Relaxed structures: PbSnO3

Hydrostatic pressure was applied to PbSnO3. The atoms and the lattice relaxed at each pressure.

PbSnO3 (Pm-3m), at 2 GPa, relaxed in PBEsol (GPAW):
{"group": "Pm-3m", "cell": {"a": 4.051}, "sites": [["O", "3c", 0, 0.5, 0.5], ["Pb", "1a", 0, 0, 0], ["Sn", "1b", 0.5, 0.5, 0.5]]}

PbSnO3 (Pm-3m), at 4 GPa, relaxed in PBEsol (GPAW):
{"group": "Pm-3m", "cell": {"a": 4.035}, "sites": [["O", "3c", 0, 0.5, 0.5], ["Pb", "1a", 0, 0, 0], ["Sn", "1b", 0.5, 0.5, 0.5]]}

PbSnO3 (Pm-3m), at 8 GPa, relaxed in PBEsol (GPAW):
{"group": "Pm-3m", "cell": {"a": 4.008}, "sites": [["O", "3c", 0, 0.5, 0.5], ["Pb", "1a", 0, 0, 0], ["Sn", "1b", 0.5, 0.5, 0.5]]}
